Crystal record: Zr2NbFe (P4/mmm)

This crystal was derived from Ta2NbFe (P4/mmm) by replacing Ta by Zr.

Method
Our DFT code relaxed the cell in r2SCAN, with our DFT code's soft PAW datasets, plane waves to 500 eV, Gaussian smearing of 0.1 eV. A copy was also relaxed with the hybrid HSE06 (our DFT code) and PBEsol (our DFT code).

Computing times, on virtual CPUs of a shared Intel Xeon server
Method | k-points | One run
r2SCAN (our DFT code) | 12×12×6 | 2.1 min on 2 CPUs
PBEsol (our DFT code) | 12×12×6 | 2.1 min on 1 CPU
mBEEF (VASP) | 12×12×6 | not given
r2SCAN (our DFT code, second run) | 12×12×6 | 1.9 min on 4 CPUs
HSE06 (our DFT code) | 10×10×5 | 2.2 min on 6 CPUs
HISS (our DFT code) | 10×10×5 | 4.4 min on 6 CPUs
PBEsol+DMFT (w2dynamics) | 16×16×8 | not given
One run is the wall time to compute the 4-atom cell from scratch, at fixed geometry with those k-points, plus any analysis of its bands, orbitals and charges, which differs between methods. DMFT's k-points and times are for primitive cells, which can have fewer atoms, and one run covers its bands and all the iterations of its loop.

r2SCAN tends to overstate a metal's moments. HSE06 tends to make a metal's bands too wide and its moments too large, so a GGA is often nearer to measurement. The density of states is a broadened average over interpolated bands, and can be 20% or more from the value at the Fermi level itself. Bulk Zr2NbFe was computed with parallel spins. At its relaxed geometry under PBEsol, one antiparallel start ends within 15 meV per magnetic atom, so the true order is left open. That test may not hold for r2SCAN, which finds much larger moments.

Structure
The crystal is tetragonal (P4/mmm). Its primitive cell in fractional coordinates:
a, b, c = 3.221, 3.221, 7.113 Å; α, β, γ = 90°, 90°, 90°
Fe 0.5 0.5 0.5
Nb 0.5 0.5 0
Zr 0 0 0.2789
Zr 0 0 0.7211

Properties
Property | Method and value
Formation energy (eV/atom) | r2SCAN gives 0.061, PBEsol gives −0.036
Spin moment per atom (μB) | r2SCAN gives 0.15, HSE06 gives 0.41, PBEsol gives 0.03
Volume per atom (Å³) | r2SCAN gives 18.45, PBEsol gives 17.49
Bulk modulus (GPa) | PBEsol gives 145
Density of states at E_F (states/eV per atom) | r2SCAN gives 0.93, HSE06 gives 0.64, PBEsol gives 0.93

It has no band gap in r2SCAN, and the states at the Fermi level are mainly Zr d, Nb d and Fe d. It has none in HSE06 or HISS either. Dynamical mean-field theory (PBEsol+DMFT in w2dynamics; U = 6.6 eV and J = 0.82 eV on Fe d; U = 3 eV and J = 0.48 eV on Nb d) describes the paramagnet at 600 K. Such results depend on U and J. The paramagnet is a Fermi liquid. It has a mass enhancement of 1.3 and no large unscreened d moment.

Stability
At 0 K, r2SCAN finds no imaginary vibration at the zone centre, though HSE06 finds it unstable, with imaginary vibration at the zone centre (down to 54i cm⁻¹). In r2SCAN it is unstable against its elements.